CeCo3Ag2 (P6/mmm)

The starting structure is that of CeCo3Cu2 (P6/mmm), with Cu replaced by Ag.

Method
The geometry is from PBEsol (VASP, 500 eV cutoff) under symmetry constraints. Values from the machine-learned potential PET-OMat-S follow a separate relaxation.

Computing times, on virtual CPUs of a shared server
Method | k-points | One run
PBEsol (VASP) | 9×9×9 | 6.7 min on 16 CPUs
PET-OMat-S | n/a | under 1 s on 1 CPU
One run is the wall time to compute the 6-atom cell from scratch, at fixed geometry with those k-points, plus any analysis of its bands, orbitals and charges, which differs between methods.

A machine-learned potential finds that this structure, once disturbed, distorts and gains at least 139 meV per atom. PBEsol: The 4f electrons are frozen in the core as in Lu3+, so there are no 4f levels or moments; without U the 4f levels lie too near the Fermi level. The spins were started parallel, and another order may lie lower.

Structure
The crystal is hexagonal (P6/mmm). Its primitive cell in JSON:
{"lattice_angstrom": [[5.0849, 0.0, 0.0], [-2.5425, 4.4037, 0.0], [0.0, 0.0, 4.2499]], "species": ["Co", "Co", "Co", "Ag", "Ag", "Ce"], "fractional": [[0.5, 0.0, 0.5], [0.0, 0.5, 0.5], [0.5, 0.5, 0.5], [0.3333, 0.6667, 0.0], [0.6667, 0.3333, 0.0], [0.0, 0.0, 0.0]]}

Properties
Property | Method and value
Formation energy (eV/atom) | PET-OMat-S gives 0.139
Volume per atom (Å³) | PET-OMat-S gives 16.81
Bulk modulus (GPa) | PET-OMat-S gives 109

Stability
At 0 K, PET-OMat-S finds it unstable, with imaginary vibration at the zone centre (down to 49i cm⁻¹). In PBEsol it is unstable against its elements.